Relaxed structures from a DFT study of Sr on Si's site in Si3N4 (P31c)

They can include metastable forms and reference structures, such as a clean host or a free molecule. Learned potentials proposed many of the starting structures, and made any amorphous part.

A periodic cell (N96Si71Sr, charge +2), relaxed in r2SCAN:
168
Lattice="0 13.4278 0 11.6288 6.7139 0 -3.8763 6.7139 -11.2395" pbc="T T T"
N 5.385 18.323 -11.178
Si 2.524 23.572 -11.225
Si -1.84 10.291 -11.117
N -2.484 13.288 -11.054
N 5.292 13.416 -11.053
Sr 4.349 15.841 -11.059
Si 7.458 19.812 -11.145
N -2.686 8.875 -11.032
N 1.255 11.326 -11.016
N 1.261 15.579 -11.012
N -2.629 18.02 -11.015
N 1.435 20.09 -11.021
N 5.079 22.286 -11.012
N 2.712 9.337 -9.695
N -1.646 11.098 -9.665
N 2.864 13.146 -9.707
N -1.151 16.042 -9.724
N 2.273 17.805 -9.728
N -1.026 19.847 -9.715
N 6.064 24.56 -9.715
Si 1.328 12.32 -9.584
Si -1.628 12.85 -9.585
Si 6.13 12.875 -9.603
N -0.002 13.435 -9.61
N 7.752 13.456 -9.618
Si 0.322 15.139 -9.591
Si 7.949 15.198 -9.586
N 6.504 16.004 -9.602
Si -2.57 19.049 -9.611
Si 2.263 19.561 -9.589
N 6.731 19.945 -9.616
N 3.886 20.157 -9.588
Si 4.19 21.867 -9.58
Si 5.242 19.11 -9.489
N 0.003 8.954 -8.754
N 7.765 22.415 -8.738
N 3.884 15.666 -8.625
Si -0.221 7.259 -8.433
Si 1.572 9.613 -8.418
Si -1.348 9.953 -8.356
Si 3.662 13.948 -8.369
Si -2.29 16.351 -8.443
Si 2.518 16.706 -8.373
Si 6.4 23.442 -8.428
Si 5.52 16.319 -8.323
Si 7.559 20.759 -8.349
N -2.64 8.833 -8.221
N 1.206 11.301 -8.21
N 5.297 13.428 -8.192
N -2.446 13.454 -8.213
N 1.243 15.547 -8.202
N -2.66 18.03 -8.231
N 5.074 18.017 -8.201
N 1.426 20.155 -8.215
N 5.129 22.27 -8.203
N -1.029 7.034 -6.903
N 2.179 9.032 -6.893
N -1.153 10.811 -6.878
N 6.59 10.822 -6.898
N 2.831 13.71 -6.873
N -1.675 15.75 -6.929
N 2.707 17.552 -6.878
N 6.731 20.475 -6.86
Si 2.244 7.3 -6.786
Si 0.321 11.733 -6.773
Si 8.063 11.739 -6.814
N 0.003 13.431 -6.785
N 7.745 13.434 -6.791
Si -1.618 14.02 -6.783
Si 6.118 14.002 -6.765
Si 1.315 14.551 -6.772
Si 9.057 14.552 -6.802
N 6.036 15.735 -6.787
Si 4.18 18.46 -6.764
N 3.88 20.159 -6.779
Si 5.194 21.286 -6.769
N 0.008 17.919 -5.954
N 3.873 11.186 -5.923
N 7.749 17.907 -5.914
Si -1.344 16.884 -5.661
Si -0.222 6.172 -5.633
Si 2.524 10.155 -5.612
Si 5.45 10.55 -5.619
Si 3.647 12.865 -5.597
Si 6.4 16.878 -5.569
Si 9.32 17.242 -5.616
Si 1.562 17.259 -5.609
Si 7.535 19.594 -5.603
N 9.009 11.328 -5.45
N 1.421 6.7 -5.402
N 5.089 8.863 -5.388
N 1.251 11.317 -5.394
N 5.289 13.393 -5.389
N 1.222 15.57 -5.399
N 8.954 15.559 -5.41
N 5.115 18.038 -5.391
N 9.179 20.121 -5.412
N -1.156 16.057 -4.157
N -1.033 6.411 -4.094
N 2.717 9.327 -4.084
N 6.069 11.115 -4.081
N 2.846 13.12 -4.069
N 2.189 17.834 -4.079
N 9.974 17.809 -4.114
N 6.711 19.84 -4.085
Si 2.246 6.14 -3.988
N 3.872 6.721 -3.962
Si 4.189 8.422 -3.976
Si 1.314 12.306 -3.967
Si 9.062 12.309 -4.038
Si 6.119 12.85 -3.978
N -0.007 13.428 -3.974
N 7.748 13.433 -3.979
Si 0.297 15.133 -3.991
Si 8.064 15.133 -3.99
N 6.604 16.062 -4.05
Si 5.19 19.033 -3.981
Si 9.999 19.535 -4.001
N 7.762 8.919 -3.12
N 0.006 8.955 -3.14
N 3.892 15.667 -3.121
Si 7.552 7.225 -2.82
Si -0.214 7.279 -2.849
Si 1.577 9.6 -2.816
Si 9.375 9.563 -2.841
Si 6.425 9.961 -2.85
Si 3.654 13.98 -2.806
Si 5.456 16.325 -2.799
Si 2.528 16.676 -2.847
Si 10.286 16.71 -2.826
N 8.908 11.268 -2.69
N 1.409 6.714 -2.596
N 5.119 8.841 -2.584
N 1.223 11.279 -2.588
N 5.299 13.441 -2.582
N 1.25 15.54 -2.613
N 8.99 15.57 -2.609
N 5.108 18.019 -2.591
N 9.134 20.003 -2.608
N 9.997 8.898 -1.446
N 2.769 4.079 -1.283
Si 10.037 7.246 -1.275
N 2.17 9.006 -1.267
N 6.637 10.783 -1.26
Si 8.043 11.791 -1.341
N 2.849 13.77 -1.264
N 10.617 13.859 -1.273
N 6.041 15.742 -1.256
N 10.48 17.502 -1.279
Si 4.248 5.045 -1.182
N 3.871 6.723 -1.157
N 6.743 7.048 -1.25
Si 2.232 7.273 -1.187
Si 5.186 7.849 -1.174
Si 0.328 11.698 -1.166
N 0.024 13.383 -1.176
N 7.755 13.458 -1.184
Si 6.1 14.016 -1.163
Si 1.281 14.546 -1.197
Si 9.038 14.622 -1.188
N 10.427 11.646 -0.508
N 3.862 11.198 -0.325
N 7.753 17.875 -0.321
Si 7.537 6.106 -0.004
Si 2.51 10.152 -0.004
Si 5.415 10.576 -0.003
Si 3.644 12.892 0
Si 9.341 17.255 0.001

A periodic cell (N96Si71Sr, charge -1, atomic moments summing to 0.7 μB), relaxed in r2SCAN:
168
Lattice="0 13.4278 0 11.6288 6.7139 0 -3.8763 6.7139 -11.2395" pbc="T T T"
Si 2.512 23.581 -11.226
N 5.296 13.401 -11.058
N 5.141 18.214 -11.07
N -2.693 8.855 -11.011
N 1.26 11.343 -11.016
N -2.49 13.434 -11.02
N 1.251 15.583 -11.015
Sr 4.415 15.89 -11.049
N -2.627 18.01 -11.02
N 1.428 20.105 -11.023
N 5.079 22.285 -11.012
N 2.713 9.349 -9.697
N -1.697 11.12 -9.718
N 2.86 13.148 -9.706
N -1.147 16.057 -9.718
N 2.209 17.817 -9.7
N -1.026 19.833 -9.71
N 6.73 19.85 -9.682
N 6.057 24.556 -9.714
Si 1.315 12.326 -9.591
Si -1.651 12.852 -9.614
Si 6.128 12.874 -9.604
N -0.006 13.442 -9.599
N 7.755 13.426 -9.614
Si 0.32 15.14 -9.594
Si 7.965 15.174 -9.606
N 6.498 15.92 -9.552
Si -2.568 19.033 -9.611
Si 5.204 19.013 -9.62
Si 2.263 19.574 -9.591
N 3.872 20.168 -9.55
Si 4.185 21.851 -9.586
N 0 8.961 -8.752
N 7.75 22.394 -8.747
N 3.87 15.67 -8.615
Si -1.37 9.983 -8.452
Si -0.231 7.274 -8.436
Si 1.563 9.616 -8.429
Si 3.656 13.957 -8.373
Si -2.306 16.329 -8.447
Si 2.508 16.717 -8.371
Si 7.534 20.705 -8.43
Si 6.399 23.431 -8.435
Si 5.51 16.335 -8.315
N -2.632 8.826 -8.231
N 1.21 11.307 -8.212
N 5.284 13.416 -8.187
N -2.452 13.462 -8.218
N 1.235 15.548 -8.196
N -2.669 18.014 -8.227
N 5.075 18.023 -8.189
N 1.414 20.166 -8.212
N 5.119 22.278 -8.205
N -1.035 7.033 -6.903
N 2.176 9.037 -6.898
N -1.168 10.808 -6.916
N 6.59 10.819 -6.9
N 2.824 13.711 -6.872
N -1.686 15.752 -6.922
N 2.703 17.557 -6.869
N 6.725 20.464 -6.895
Si 2.24 7.301 -6.788
Si 0.301 11.728 -6.79
Si 8.062 11.741 -6.808
N -0.009 13.431 -6.782
N 7.742 13.437 -6.799
Si -1.636 14.018 -6.797
Si 6.113 14.006 -6.769
Si 1.304 14.552 -6.77
Si 9.055 14.563 -6.812
N 6.012 15.735 -6.77
Si 4.19 18.464 -6.775
N 3.873 20.163 -6.763
Si 5.194 21.279 -6.787
N 0.002 17.924 -5.955
N 3.873 11.187 -5.922
N 7.739 17.906 -5.911
Si -1.35 16.89 -5.655
Si -0.228 6.179 -5.627
Si 2.518 10.158 -5.62
Si 5.453 10.548 -5.616
Si 3.645 12.868 -5.597
Si 6.387 16.88 -5.559
Si 9.318 17.241 -5.64
Si 1.559 17.264 -5.601
Si 7.52 19.598 -5.622
N 1.417 6.705 -5.402
N 5.092 8.86 -5.397
N 1.24 11.32 -5.405
N 9.001 11.334 -5.435
N 5.288 13.389 -5.39
N 1.21 15.572 -5.397
N 8.943 15.562 -5.413
N 5.108 18.045 -5.38
N 9.166 20.122 -5.418
N -1.157 2.642 -4.149
N -1.034 6.419 -4.097
N 2.72 9.335 -4.093
N 6.069 11.117 -4.08
N 2.834 13.123 -4.075
N 2.173 17.841 -4.072
N 9.978 17.804 -4.131
N 6.703 19.855 -4.095
Si 2.236 6.149 -3.973
N 3.866 6.73 -3.961
Si 4.196 8.427 -3.976
Si 1.301 12.309 -3.974
Si 9.063 12.307 -4
Si 6.118 12.853 -3.967
N -0.02 13.431 -3.979
N 7.745 13.437 -3.994
Si 0.292 15.141 -3.974
Si 8.062 15.136 -3.979
N 6.598 16.07 -4.037
Si 5.18 19.039 -3.967
Si 9.987 19.531 -4.008
N 0.003 8.948 -3.138
N 7.771 8.94 -3.114
N 3.873 15.679 -3.136
Si 7.551 7.245 -2.824
Si -0.235 7.265 -2.808
Si 1.573 9.592 -2.821
Si 9.387 9.598 -2.812
Si 6.437 9.991 -2.813
Si 3.634 13.996 -2.804
Si 5.434 16.337 -2.791
Si 2.515 16.702 -2.802
Si 10.286 16.702 -2.83
N 1.416 6.753 -2.595
N 5.13 8.845 -2.588
N 1.213 11.276 -2.602
N 8.94 11.295 -2.635
N 5.277 13.455 -2.591
N 1.255 15.528 -2.606
N 8.994 15.572 -2.605
N 5.086 18.028 -2.579
N 9.121 19.988 -2.614
N 10.024 8.871 -1.466
N 2.743 4.065 -1.263
N 6.743 7.053 -1.257
Si 10.04 7.233 -1.283
N 2.196 9.03 -1.285
N 6.638 10.811 -1.26
N 2.84 13.76 -1.267
N 10.578 13.785 -1.283
N 6.014 15.757 -1.253
N 10.478 17.503 -1.284
Si 4.182 5.015 -1.158
N 3.868 6.722 -1.155
Si 2.224 7.293 -1.161
Si 5.181 7.845 -1.175
Si 0.329 11.695 -1.171
Si 8.136 11.825 -1.187
N 0.028 13.372 -1.181
N 7.724 13.502 -1.227
Si 6.1 14.025 -1.173
Si 1.279 14.566 -1.156
Si 9.054 14.589 -1.179
N 0.154 4.62 -0.549
N 3.866 11.205 -0.327
N 7.751 17.879 -0.321
Si 1.546 3.805 -0.008
Si 7.533 6.115 -0.008
Si 2.524 10.155 -0.009
Si 5.431 10.584 -0.011
Si 3.646 12.898 -0.003
Si 11.323 12.867 -0.004
Si 9.335 17.246 -0.002

A periodic cell (N96Si71Sr, charge +3, atomic moments summing to 0.7 μB), relaxed in r2SCAN:
168
Lattice="0 13.4278 0 11.6288 6.7139 0 -3.8763 6.7139 -11.2395" pbc="T T T"
Si 3.584 12.784 -11.229
Si 1.575 17.272 -11.226
N 5.335 18.191 -11.193
Si 7.521 19.736 -11.227
Si 2.48 23.543 -11.238
Si 5.415 23.953 -11.178
N 5.286 13.281 -11.064
N -2.757 8.86 -11.041
N 1.247 11.323 -11.03
N -2.449 13.431 -11.037
N 1.261 15.564 -11.014
N -2.594 17.957 -10.979
N 1.439 20.096 -11.029
N 5.125 22.275 -11.023
N -1.745 11.109 -9.734
N 2.848 13.12 -9.702
N -1.125 16.03 -9.72
N 2.246 17.81 -9.715
N -1.012 19.816 -9.712
N 6.748 19.9 -9.693
N 2.725 22.731 -9.719
N 6.062 24.521 -9.685
Si 1.303 12.295 -9.59
Si -1.639 12.838 -9.614
Si 6.145 12.828 -9.554
N -0.002 13.418 -9.6
N 7.768 13.375 -9.607
Si 0.337 15.112 -9.591
Si 7.975 15.123 -9.604
N 6.486 15.836 -9.591
Si -2.534 19.006 -9.567
Si 5.277 19.015 -9.604
Si 2.277 19.556 -9.602
N 3.919 20.107 -9.635
Si 4.206 21.819 -9.6
N 0.001 8.955 -8.775
N 3.887 15.646 -8.743
N 7.771 22.391 -8.741
Si -0.21 7.271 -8.453
Si -1.378 9.966 -8.467
Si -2.281 16.31 -8.463
Si 1.574 9.594 -8.442
Si 3.658 13.949 -8.39
Si 5.504 16.286 -8.356
Si 2.536 16.689 -8.412
Si 7.551 20.712 -8.408
Si 6.406 23.392 -8.413
N -2.638 8.799 -8.239
N 1.22 11.283 -8.218
N -2.447 13.448 -8.228
N 5.29 13.398 -8.184
N 1.256 15.535 -8.208
N -2.619 17.994 -8.164
N 5.11 17.99 -8.233
N 1.439 20.164 -8.229
N 5.125 22.248 -8.214
N -1.632 15.73 -6.96
N -1.019 7.03 -6.915
N 2.197 9.029 -6.916
N -1.168 10.805 -6.938
N 6.596 10.778 -6.875
N 2.844 13.73 -6.879
N 2.746 17.518 -6.901
N 6.728 20.458 -6.897
Si 2.268 7.302 -6.809
Si 0.311 11.707 -6.803
Si 8.056 11.677 -6.773
N 0.008 13.414 -6.785
N 7.777 13.38 -6.754
Si -1.613 13.996 -6.827
Si 6.133 13.986 -6.765
Si 1.316 14.545 -6.783
Si 9.068 14.551 -6.81
N 6.027 15.716 -6.803
Si 4.212 18.45 -6.808
N 3.89 20.145 -6.803
Si 5.198 21.266 -6.785
N 0.047 17.965 -5.986
N 3.87 11.187 -5.925
N 7.741 17.904 -5.938
Si -1.203 16.855 -5.755
Si -0.172 6.224 -5.654
Si 9.314 17.247 -5.675
Si 2.518 10.148 -5.637
Si 5.431 10.537 -5.611
Si 3.655 12.872 -5.611
Si 6.384 16.878 -5.591
Si 1.606 17.268 -5.626
Si 7.516 19.585 -5.635
N 1.453 6.725 -5.412
N 5.098 8.849 -5.393
N 1.235 11.3 -5.408
N 5.298 13.384 -5.395
N 1.179 15.588 -5.416
N 8.95 15.57 -5.416
N 5.118 18.048 -5.405
N 9.153 20.161 -5.44
N 8.975 11.148 -5.279
N -1.173 16.027 -4.21
N -1.006 6.485 -4.133
N 2.717 9.318 -4.11
N 6.073 11.124 -4.076
N 2.838 13.135 -4.093
N 6.575 16.088 -4.054
N 2.169 17.842 -4.086
N 9.95 17.851 -4.147
Si 10.009 19.578 -4.083
N 6.718 19.837 -4.09
Si 2.248 6.149 -3.985
N 3.875 6.718 -3.969
Si 4.185 8.408 -3.991
Si 1.325 12.305 -4.002
Si 9.093 12.456 -4.009
Si 6.11 12.87 -3.972
N 0 13.425 -3.99
N 7.74 13.49 -3.997
Si 0.299 15.124 -3.986
Si 8.045 15.196 -3.986
Si 5.177 19.02 -3.976
Si 8.996 9.941 -3.656
N -0.005 9.022 -3.053
N 7.724 8.97 -3.142
N 3.836 15.674 -3.11
Si 10.264 16.768 -2.86
Si 7.537 7.247 -2.839
Si -0.211 7.317 -2.818
Si 1.614 9.597 -2.821
Si 6.334 10.009 -2.792
Si 3.63 13.984 -2.807
Si 5.408 16.331 -2.804
Si 2.484 16.712 -2.804
N 8.909 11.358 -2.707
N 1.419 6.776 -2.612
N 5.1 8.835 -2.58
N 1.281 11.282 -2.607
N 5.276 13.447 -2.59
N 1.183 15.559 -2.589
N 8.991 15.624 -2.597
N 5.052 18.015 -2.583
N 9.171 20.119 -2.649
N 2.647 4.115 -1.273
N 6.774 7.072 -1.262
N 2.229 9.028 -1.292
Si 8.099 11.821 -1.261
N 2.819 13.738 -1.272
N 10.587 13.792 -1.307
N 6.017 15.738 -1.278
N 10.389 17.812 -1.305
Si 10.024 19.683 -1.268
Si 4.147 5.001 -1.161
N 3.88 6.711 -1.16
Si 2.256 7.299 -1.182
Si 5.179 7.835 -1.167
N 6.67 10.78 -1.245
Si 0.515 11.705 -1.159
N 0.04 13.346 -1.185
N 7.739 13.484 -1.214
Si 6.094 14.019 -1.176
Si 1.276 14.567 -1.163
Si 9.059 14.6 -1.199
N 10.344 10.661 -0.445
N -0.1 4.606 -0.319
N 3.899 11.195 -0.333
N 7.726 17.849 -0.333
Si 1.479 3.814 -0.007
Sr 8.515 9.024 -0.023
Si 2.583 10.123 0
Si 3.659 12.887 -0.007

A periodic cell (N48Si35Sr, charge +4), relaxed in HSE06:
84
Lattice="3.8763 -6.7139 5.6197 -7.7525 0 5.6197 -3.8763 -6.7139 -5.6197" pbc="T T T"
N -3.87 -6.673 -4.009
N -2.724 -8.802 -2.642
N -6.355 -6.713 -2.568
N -2.652 -4.513 -2.569
N -1.067 -6.331 -1.299
N -4.98 -9.361 -1.216
Si -3.544 -8.311 -1.152
N -3.913 -6.634 -1.229
N -8.778 -6.402 -1.25
Si -5.534 -6.104 -1.161
Si -2.624 -5.527 -1.176
N -5.657 -4.391 -1.21
N -1.235 -2.354 -1.232
Sr -3.079 -11.044 -0.041
Si -6.168 -9.561 0.038
Si -7.93 -7.23 0.009
Si -5.266 -3.308 0.039
Si -0.321 -6.991 0.055
Si -2.363 -2.899 0.123
N -2.628 -8.661 0.169
N -6.304 -6.742 0.232
N -2.627 -4.579 0.26
N -8.765 -6.962 1.518
N -5.029 -4.119 1.546
N -1.233 -10.899 1.595
N -5.566 -9.028 1.579
Si -2.572 -7.856 1.611
N -1.02 -6.996 1.577
N -1.667 -2.311 1.589
Si 0.219 -11.647 1.668
Si -10.289 -7.705 1.684
Si -5.485 -7.282 1.654
N -3.874 -6.701 1.705
Si -3.56 -5.03 1.676
Si -1.611 -0.563 1.699
Si 1.253 -3.5 2.019
N -3.866 -11.196 2.467
N -0.014 -4.47 2.529
N -7.765 -4.409 2.584
Si -4.099 -12.884 2.842
Si -2.246 -10.518 2.846
Si -5.221 -10.188 2.806
Si -7.971 -6.115 2.805
Si -6.137 -3.852 2.816
Si -0.208 -6.177 2.857
Si -9.125 -3.403 2.888
Si -1.404 -3.425 2.883
N -2.628 -8.83 3.037
N 1.419 -6.782 3.005
N -6.355 -6.69 3.023
N -6.513 -11.347 3.051
N -2.642 -4.594 3.068
N -6.453 -2.169 3.09
N -8.256 -9.621 4.158
N -5.519 -4.438 4.327
N -4.955 -9.378 4.356
Si -3.482 -8.393 4.444
Si 2.283 -7.194 4.391
N -0.987 -6.348 4.409
Si -5.5 -6.166 4.421
Si -6.445 -12.349 4.46
N -3.874 -6.723 4.498
Si -2.579 -5.58 4.48
Si -7.255 -1.805 4.537
N -8.056 -8.825 4.874
N -0.03 -8.996 5.334
N -3.843 -2.196 5.29
Si -5.04 -3.352 5.552
Si -0.287 -7.344 5.666
Si -5.611 -9.926 5.769
N -6.386 -6.767 5.797
N 1.415 -6.845 5.815
N -6.515 -11.309 5.855
N -2.632 -8.822 5.883
N -2.686 -4.549 5.861
N -6.5 -2.349 6.027
N -5.039 -4.16 7.09
N -5.504 -9.035 7.175
Si -5.509 -7.284 7.187
N -1.042 -7.008 7.182
Si -2.556 -7.843 7.31
N -3.888 -6.736 7.293
Si -3.563 -5.044 7.29
N -3.799 -6.857 10.122

A periodic cell (N48Si35Sr, charge +3, net moment 1 μB), relaxed in HSE06:
84
Lattice="3.8763 -6.7139 5.6197 -7.7525 0 5.6197 -3.8763 -6.7139 -5.6197" pbc="T T T"
N -3.87 -6.695 -4.015
N -2.684 -8.797 -2.689
N -6.353 -6.735 -2.566
N -2.641 -4.538 -2.611
N -1.029 -6.343 -1.303
N -1.23 -2.363 -1.287
N -4.923 -9.369 -1.223
Si -3.498 -8.32 -1.247
N -3.871 -6.661 -1.213
N -8.796 -6.406 -1.247
Si -5.508 -6.126 -1.166
Si -2.559 -5.536 -1.208
N -5.654 -4.419 -1.185
N -1.273 -9.468 -0.42
Sr -3.088 -11.115 -0.016
Si -6.143 -9.565 0.023
Si -7.915 -7.219 -0.005
Si -0.241 -7.119 0.014
Si -5.259 -3.317 0.038
N -2.385 -8.654 0.063
Si -2.338 -2.908 0.076
N -6.275 -6.763 0.223
N -2.602 -4.586 0.229
N -5.517 -9.041 1.546
N -8.743 -6.961 1.501
N -4.997 -4.145 1.533
Si 0.199 -11.661 1.639
Si -10.268 -7.701 1.635
Si -5.457 -7.299 1.647
N -0.989 -6.958 1.572
N -3.816 -6.755 1.625
Si -3.52 -5.053 1.639
N -1.662 -2.325 1.568
N -1.295 -10.983 1.666
Si -2.468 -7.848 1.658
Si -1.611 -0.576 1.689
Si 1.299 -3.507 2.009
N -3.902 -11.2 2.508
N 0.02 -4.457 2.521
N -7.75 -4.411 2.561
Si -9.136 -3.405 2.747
Si -5.254 -10.164 2.848
Si -0.172 -6.164 2.841
Si -7.953 -6.117 2.805
Si -6.127 -3.866 2.789
Si -4.109 -12.894 2.855
Si -2.291 -10.557 2.892
Si -1.376 -3.436 2.857
N -2.668 -8.859 3.037
N -6.312 -6.661 2.999
N 1.457 -6.735 3.004
N -2.612 -4.611 3.046
N -6.548 -11.322 3.058
N -6.43 -2.179 3.063
N -5.478 -4.422 4.295
N -5.079 -9.318 4.355
Si 2.302 -7.201 4.375
N -0.959 -6.347 4.396
Si -5.474 -6.149 4.418
Si -6.467 -12.31 4.487
Si -3.573 -8.435 4.465
N -3.852 -6.729 4.47
Si -2.556 -5.597 4.467
Si -7.251 -1.82 4.499
N -0.019 -9.009 5.317
N -7.844 -8.816 5.314
N -3.812 -2.19 5.265
Si -5.021 -3.339 5.521
Si -6.27 -9.607 5.594
Si -0.28 -7.361 5.652
N -6.638 -11.267 5.824
N 1.424 -6.867 5.803
N -6.332 -6.68 5.81
N -2.652 -4.553 5.844
N -2.618 -8.825 5.861
N -6.479 -2.349 5.994
N -5.602 -9.006 7.103
N -5.005 -4.147 7.059
Si -5.493 -7.283 7.177
N -1.027 -7.016 7.171
Si -2.548 -7.852 7.29
N -3.863 -6.738 7.281
Si -3.542 -5.045 7.28
N -3.784 -6.874 10.11

A periodic cell (N48Si35Sr, charge +2), relaxed in HSE06:
84
Lattice="3.8763 -6.7139 5.6197 -7.7525 0 5.6197 -3.8763 -6.7139 -5.6197" pbc="T T T"
N -3.846 -6.688 -4.001
N -2.686 -8.862 -2.689
N -6.305 -6.719 -2.569
N -2.626 -4.565 -2.616
N -1.602 -11.256 -1.452
Si -3.563 -8.343 -1.35
N -4.958 -9.355 -1.255
N -0.99 -6.268 -1.277
N -3.85 -6.683 -1.179
N -8.771 -6.395 -1.244
Si -5.501 -6.13 -1.151
Si -2.573 -5.515 -1.194
N -5.578 -4.406 -1.168
N -1.116 -2.639 -1.248
N -1.191 -8.483 -0.506
Si -6.183 -9.562 -0.004
N -2.327 -8.526 0.046
Si -7.96 -7.271 0.008
Si -2.267 -2.886 0.021
Si -0.275 -7.024 0.085
Si -5.192 -3.279 0.055
Sr -3.363 -11.013 0.181
N -6.296 -6.786 0.219
N -2.65 -4.568 0.231
N -5.446 -9.051 1.514
N -8.755 -7.021 1.533
N -1.655 -2.294 1.538
Si 0.226 -11.66 1.636
N -1.222 -10.871 1.629
Si -10.298 -7.815 1.586
Si -5.462 -7.299 1.639
N -1.013 -6.901 1.607
N -5.001 -4.093 1.569
Si -1.594 -0.548 1.632
Si -2.488 -7.739 1.728
N -3.843 -6.699 1.657
Si -3.531 -4.99 1.66
N -7.725 -4.476 2.465
N 0.051 -4.478 2.509
N -3.83 -11.193 2.604
Si -5.202 -10.178 2.822
Si -7.943 -6.156 2.778
Si -6.158 -3.829 2.811
Si 1.663 -3.849 2.788
Si -1.294 -3.442 2.777
Si -4.067 -12.905 2.87
Si -2.199 -10.543 2.902
Si -0.148 -6.144 2.874
Si -9.065 -3.466 2.876
N -6.476 -11.315 3.012
N -2.628 -8.835 3.019
N 1.411 -6.858 3.01
N -6.314 -6.725 3.013
N -2.585 -4.583 3.038
N -6.52 -2.148 3.012
N -4.958 -9.33 4.344
N -5.567 -4.429 4.339
Si -6.451 -12.316 4.427
Si -3.477 -8.37 4.449
N -0.97 -6.358 4.403
Si -5.497 -6.158 4.428
Si 2.316 -6.185 4.351
Si -7.393 -1.726 4.444
N -3.85 -6.695 4.456
Si -2.536 -5.564 4.457
N 0.03 -8.977 5.322
N -3.855 -2.234 5.281
Si -0.194 -7.322 5.641
Si -5.204 -3.279 5.587
Si -5.669 -9.87 5.742
N -6.531 -11.271 5.82
N -2.58 -8.799 5.839
N -6.341 -6.867 5.788
N 1.442 -6.732 5.809
N -2.582 -4.555 5.849
N -6.454 -2.111 5.807
N -4.999 -4.1 7.084
N -5.455 -9.066 7.173
Si -5.484 -7.323 7.245
N -0.99 -6.998 7.17
N -3.865 -6.708 7.245
Si -2.53 -7.817 7.276
Si -3.544 -5.003 7.252
N -3.826 -6.763 10.053

A periodic cell (N48Si35Sr), relaxed in HSE06:
84
Lattice="3.8763 -6.7139 5.6197 -7.7525 0 5.6197 -3.8763 -6.7139 -5.6197" pbc="T T T"
N -3.852 -6.682 -4.01
N -2.649 -8.842 -2.639
N -6.347 -6.714 -2.575
N -2.645 -4.536 -2.624
N -1.586 -11.249 -1.466
N -1.151 -6.418 -1.32
N -1.129 -2.63 -1.256
N -4.923 -9.328 -1.238
Si -3.483 -8.281 -1.242
N -3.923 -6.631 -1.218
N -8.805 -6.382 -1.246
Si -5.545 -6.117 -1.157
Si -2.624 -5.506 -1.216
N -5.625 -4.392 -1.145
Si -6.173 -9.554 -0.012
Si -0.899 -7.539 -0.04
Si -7.991 -7.264 0.002
Si -2.272 -2.879 0.019
N -2.407 -8.476 0.112
Si -5.209 -3.268 0.07
Sr -3.294 -10.935 0.181
N -6.336 -6.776 0.216
N -2.674 -4.557 0.223
N -5.472 -9.039 1.518
N -8.77 -7.022 1.527
N -1.654 -2.28 1.542
Si 0.219 -11.638 1.62
Si -10.309 -7.817 1.607
Si -5.509 -7.287 1.641
N -1.105 -6.941 1.577
N -5.013 -4.079 1.587
Si -1.606 -0.529 1.634
N -1.252 -10.899 1.67
Si -2.593 -7.781 1.713
N -3.909 -6.672 1.686
Si -3.54 -4.986 1.664
N 0.047 -4.471 2.488
N -3.851 -11.19 2.582
N -7.734 -4.519 2.551
Si -7.991 -6.197 2.837
Si -0.179 -6.164 2.78
Si -6.175 -3.856 2.84
Si 1.653 -3.84 2.79
Si -9.064 -3.467 2.839
Si -1.279 -3.417 2.798
Si -4.103 -12.886 2.863
Si -2.234 -10.531 2.923
Si -5.201 -10.149 2.854
N -6.481 -11.294 3.016
N -2.668 -8.843 3.042
N 1.396 -6.843 2.986
N -6.346 -6.733 3.021
N -2.586 -4.554 3.037
N -6.513 -2.16 3.032
Si 2.298 -6.179 4.334
N -4.945 -9.361 4.365
N -3.828 -6.694 4.449
N -0.963 -6.349 4.366
Si -5.495 -6.208 4.423
Si -2.525 -5.564 4.443
N -5.565 -4.46 4.365
Si -6.478 -12.256 4.465
Si -3.519 -8.399 4.476
Si -7.405 -1.719 4.452
N 0.02 -8.965 5.333
N -3.862 -2.234 5.272
N -7.124 -8.22 5.395
Si -0.208 -7.3 5.622
Si -5.207 -3.285 5.59
Si -6.068 -9.568 5.661
N -6.259 -7.052 5.745
N -6.618 -11.183 5.806
N 1.432 -6.717 5.802
N -2.584 -4.55 5.842
N -6.467 -2.119 5.82
N -2.574 -8.782 5.854
N -5 -4.097 7.087
N -5.387 -9.084 7.171
N -1.006 -6.989 7.161
Si -2.538 -7.821 7.289
Si -5.462 -7.375 7.267
N -3.858 -6.697 7.269
Si -3.536 -4.997 7.257
N -3.837 -6.75 10.057
